Relaxed structures: OsO2

Films of OsO2 with (100) faces were cut to different thicknesses. Each has the bulk's composition, and bare surfaces. The in-plane lattice was held at the bulk's, and all atoms relaxed.

The (100) surface of OsO2 (P42/mnm), 4.5 Å film, relaxed in PBEsol (VASP):
6
Lattice="4.4723 0 0 0 3.192 0 0 0 16.9445" pbc="T T F"
O 2.955 0 6.401
Os 2.399 1.596 7.332
O 1.354 0 8.116
O 3.591 1.596 8.829
Os 0.163 0 9.612
O 0.719 1.596 10.543

The (100) surface of OsO2 (P42/mnm), 6.7 Å film, relaxed in PBEsol (VASP):
9
Lattice="4.4723 0 0 0 3.192 0 0 0 19.1799" pbc="T T F"
O 2.798 0 6.358
Os 2.301 1.596 7.319
O 1.356 0 8.189
O 3.623 1.596 8.726
Os 0 0 9.59
O 0.849 1.596 10.454
O 3.116 0 10.991
Os 2.171 1.596 11.861
O 1.674 0 12.822

The (100) surface of OsO2 (P42/mnm), 8.9 Å film, relaxed in PBEsol (VASP):
12
Lattice="4.4723 0 0 0 3.192 0 0 0 21.4154" pbc="T T F"
O 2.818 0 6.339
Os 2.35 1.596 7.314
O 1.4 0 8.188
O 3.667 1.596 8.724
Os 0.043 0 9.573
O 0.902 1.596 10.44
O 3.138 0 10.975
Os 2.28 1.596 11.842
O 1.431 0 12.691
O 3.636 1.596 13.227
Os 0.114 0 14.102
O 0.582 1.596 15.077

The (100) surface of OsO2 (P42/mnm), 11.2 Å film, relaxed in PBEsol (VASP):
15
Lattice="4.4723 0 0 0 3.192 0 0 0 23.6508" pbc="T T F"
O 2.773 0 6.334
Os 2.303 1.596 7.313
O 1.359 0 8.188
O 3.622 1.596 8.718
Os 4.465 0 9.574
O 0.856 1.596 10.439
O 3.092 0 10.973
Os 2.236 1.596 11.825
O 1.381 0 12.678
O 3.616 1.596 13.212
Os 0.007 0 14.076
O 0.85 1.596 14.933
O 3.114 0 15.463
Os 2.169 1.596 16.337
O 1.699 0 17.316
